Crystal record: Al8As7Sb (C2)

The starting structure is that of AlAs (F-43m), with 1/8 of the As replaced by Sb in one ordered arrangement.

How was it computed?
The geometry is from r2SCAN (our DFT code, 500 eV cutoff) under symmetry constraints. Values from PBEsol (our DFT code) and the machine-learned potential SevenNet-l3i5 follow a separate relaxation.

Computing times, on virtual CPUs of a shared Intel Xeon (Granite Rapids) server
Method | k-points | One run
r2SCAN (our DFT code) | 5×5×3 | 4.7 min on 2 CPUs
r2SCAN (VASP) | 5×5×3 | not given
PBEsol (our DFT code) | 5×5×3 | 3.3 min on 2 CPUs
r2SCAN+rVV10 (VASP) | 5×5×3 | not given
B3LYP (VASP) | 3×3×2 | not given
SevenNet-l3i5 | n/a | under 1 s on 1 CPU
One run is the wall time to compute the 16-atom cell from scratch, at fixed geometry with those k-points, plus any analysis of its bands, orbitals and charges, which differs between methods.

The hardness isn't simulated, but is estimated as 0.151 times the shear modulus, by Teter's empirical rule. In tests on known covalent crystals, that was typically within 20% of the measured hardness, and at times 50% off. It leaves out the hardening of real samples by alloying, dopants and other defects.

Where are the atoms?
The crystal is monoclinic (C2). Its primitive cell in extended XYZ format, in Å:
16
Lattice="6.4152 -2.8697 0.0004 6.4152 2.8697 0.0004 -5.1316 0 10.2677" pbc="T T T"
Al 1.938 -2.13 5.779
Al 0.625 0.787 8.227
Al 4.488 0.723 7.034
Al 10.812 0.62 0.681
Al -3.113 0.62 9.588
Al 3.211 0.723 3.235
Al 7.074 0.787 2.042
Al 5.761 -2.13 4.49
As -0.009 -0.715 6.376
As 5.121 -0.72 8.943
As 2.589 2.153 7.652
As 2.577 -0.72 1.325
As 7.708 -0.715 3.893
As 5.11 2.153 2.616
As 3.849 -0.712 5.134
Sb 6.415 -0.722 0

What does the calculation predict?
Formation energy (eV/atom): r2SCAN gives −0.576, PBEsol gives −0.389, SevenNet-l3i5 gives −0.447
Bulk modulus (GPa): PBEsol gives 69, SevenNet-l3i5 gives 62
Vickers hardness estimate (GPa): PBEsol gives 5.7, SevenNet-l3i5 gives 4.5
Shear modulus (GPa): PBEsol gives 38, SevenNet-l3i5 gives 30

What is known of its stability?
At 0 K, PBEsol finds no imaginary vibration at the zone centre.